Relaxed structures: Ba2ZnO2Cl2

In Ba2ZnO2Cl2, a fraction x of the Cl atoms was replaced by Br. Every composition used one cell of 7 atoms with 2 of these sites, and the atoms and the lattice relaxed.

Ba2ZnO2Cl2 (C2/m), relaxed in HISS+SOC (our DFT code):
{"group": "C2/m", "cell": {"a": 11.634, "b": 4.147, "c": 7.827, "beta": 120.85}, "sites": [["Ba", "4i", 0.1942, 0, 0.7499], ["Cl", "4i", 0.0678, 0.5, 0.3497], ["O", "4i", 0.1695, 0, 0.0628], ["Zn", "2a", 0, 0, 0]]}

Ba2ZnO2Cl2 (C2/m), relaxed in LDA (SIESTA):
{"group": "C2/m", "cell": {"a": 11.472, "b": 4.079, "c": 7.313, "beta": 120.84}, "sites": [["Ba", "4i", 0.1927, 0, 0.7379], ["Cl", "4i", 0.0561, 0.5, 0.3285], ["O", "4i", 0.1735, 0, 0.07], ["Zn", "2a", 0, 0, 0]]}

Ba2ZnO2BrCl (Cm), relaxed in PBEsol (our DFT code):
{"group": "Cm", "cell": {"a": 11.62, "b": 4.161, "c": 7.89, "beta": 121.26}, "sites": [["Ba", "2a", 0.1944, 0, 0.7517], ["Ba", "2a", 0.3042, 0.5, 0.2444], ["Br", "2a", 0.4342, 0, 0.6542], ["Cl", "2a", 0.0677, 0.5, 0.3471], ["O", "2a", 0.1708, 0, 0.063], ["O", "2a", 0.3287, 0.5, 0.9375], ["Zn", "2a", 0.0001, 0, 0.002]]}

Ba2ZnO2BrCl (Cm), relaxed in r2SCAN (our DFT code):
{"group": "Cm", "cell": {"a": 11.737, "b": 4.211, "c": 8.035, "beta": 121.4}, "sites": [["Ba", "2a", 0.1951, 0, 0.7544], ["Ba", "2a", 0.3039, 0.5, 0.2425], ["Br", "2a", 0.4328, 0, 0.6519], ["Cl", "2a", 0.0682, 0.5, 0.3472], ["O", "2a", 0.1693, 0, 0.0621], ["O", "2a", 0.3303, 0.5, 0.9388], ["Zn", "2a", 0.0004, 0, 0.0031]]}

Ba2ZnO2BrCl (Cm), relaxed in HISS+SOC (our DFT code):
{"group": "Cm", "cell": {"a": 11.732, "b": 4.192, "c": 8.004, "beta": 121.18}, "sites": [["Ba", "2a", 0.1957, 0, 0.756], ["Ba", "2a", 0.3032, 0.5, 0.2414], ["Br", "2a", 0.4325, 0, 0.6502], ["Cl", "2a", 0.0684, 0.5, 0.3479], ["O", "2a", 0.1685, 0, 0.0617], ["O", "2a", 0.3311, 0.5, 0.9394], ["Zn", "2a", 0.0005, 0, 0.0034]]}

Ba2ZnO2BrCl (Cm), relaxed in LDA (SIESTA):
{"group": "Cm", "cell": {"a": 11.593, "b": 4.093, "c": 7.541, "beta": 121.25}, "sites": [["Ba", "2a", 0.1936, 0, 0.7435], ["Ba", "2a", 0.3047, 0.5, 0.2512], ["Br", "2a", 0.4415, 0, 0.6675], ["Cl", "2a", 0.0602, 0.5, 0.3325], ["O", "2a", 0.1715, 0, 0.0659], ["O", "2a", 0.3277, 0.5, 0.9341], ["Zn", "2a", 0.0007, 0, 0.0053]]}

Ba2ZnO2Br2 (C2/m), relaxed in HSE06 (our DFT code):
{"group": "C2/m", "cell": {"a": 11.841, "b": 4.253, "c": 8.243, "beta": 121.42}, "sites": [["Ba", "4i", 0.1985, 0, 0.7656], ["Br", "4i", 0.0685, 0.5, 0.3487], ["O", "4i", 0.1689, 0, 0.0598], ["Zn", "2a", 0, 0, 0]]}

Ba2ZnO2Br2 (C2/m), relaxed in HISS+SOC (our DFT code):
{"group": "C2/m", "cell": {"a": 11.822, "b": 4.229, "c": 8.177, "beta": 121.55}, "sites": [["Ba", "4i", 0.1977, 0, 0.7638], ["Br", "4i", 0.0687, 0.5, 0.3489], ["O", "4i", 0.168, 0, 0.0597], ["Zn", "2a", 0, 0, 0]]}

Ba2ZnO2Br2 (C2/m), relaxed in LDA (SIESTA):
{"group": "C2/m", "cell": {"a": 11.682, "b": 4.112, "c": 7.753, "beta": 121.67}, "sites": [["Ba", "4i", 0.1953, 0, 0.7534], ["Br", "4i", 0.0628, 0.5, 0.3363], ["O", "4i", 0.171, 0, 0.0633], ["Zn", "2a", 0, 0, 0]]}
